Relaxed structures: ScYO3

In ScYO3, every Y atom was replaced by Al or Ti. Each began in the structure of ScYO3, and the atoms and the lattice relaxed within its symmetry.

ScTiO3 (R-3c), held on the lattice of ScYO3, spin-polarized, relaxed in PBE (VASP):
{"group": "R-3c", "cell": {"a": 5.746, "c": 15.029}, "sites": [["O", "18e", 0, 0.3617, 0.75], ["Sc", "6a", 0, 0, 0.25], ["Ti", "6b", 0, 0, 0]]}
